Relaxed structures: Al2B3N3P2

In Al2B3N3P2, every Al atom was replaced by Ga or In. Each began in the structure of Al2B3N3P2, and the atoms and the lattice relaxed within its symmetry.

Al2B3N3P2 (I-4m2), relaxed in PBEsol (VASP):
{"group": "I-4m2", "cell": {"a": 2.868, "c": 23.77}, "sites": [["Al", "4e", 0, 0, 0.1278], ["B", "2b", 0, 0, 0.5], ["B", "4e", 0, 0, 0.2859], ["N", "2d", 0, 0.5, 0.75], ["N", "4f", 0, 0.5, 0.1788], ["P", "4f", 0, 0.5, 0.5504]]}

Al2B3N3P2 (I-4m2), relaxed in rSCAN (VASP):
{"group": "I-4m2", "cell": {"a": 2.879, "c": 23.591}, "sites": [["Al", "4e", 0, 0, 0.3726], ["B", "2a", 0, 0, 0], ["B", "4e", 0, 0, 0.2139], ["N", "2c", 0, 0.5, 0.25], ["N", "4f", 0, 0.5, 0.678], ["P", "4f", 0, 0.5, 0.0506]]}

In2B3N3P2 (I-4m2), unstable to distortion according to a learned potential, relaxed in PBEsol (VASP):
{"group": "I-4m2", "cell": {"a": 2.714, "c": 34.386}, "sites": [["B", "2a", 0, 0, 0], ["B", "4e", 0, 0, 0.2237], ["In", "4e", 0, 0, 0.3529], ["N", "2c", 0, 0.5, 0.25], ["N", "4f", 0, 0.5, 0.7007], ["P", "4f", 0, 0.5, 0.0409]]}

In2B3N3P2 (I-4m2), unstable to distortion according to a learned potential, relaxed in rSCAN (VASP):
{"group": "I-4m2", "cell": {"a": 2.728, "c": 35.135}, "sites": [["B", "2a", 0, 0, 0], ["B", "4e", 0, 0, 0.2243], ["In", "4e", 0, 0, 0.3502], ["N", "2c", 0, 0.5, 0.25], ["N", "4f", 0, 0.5, 0.7017], ["P", "4f", 0, 0.5, 0.0397]]}
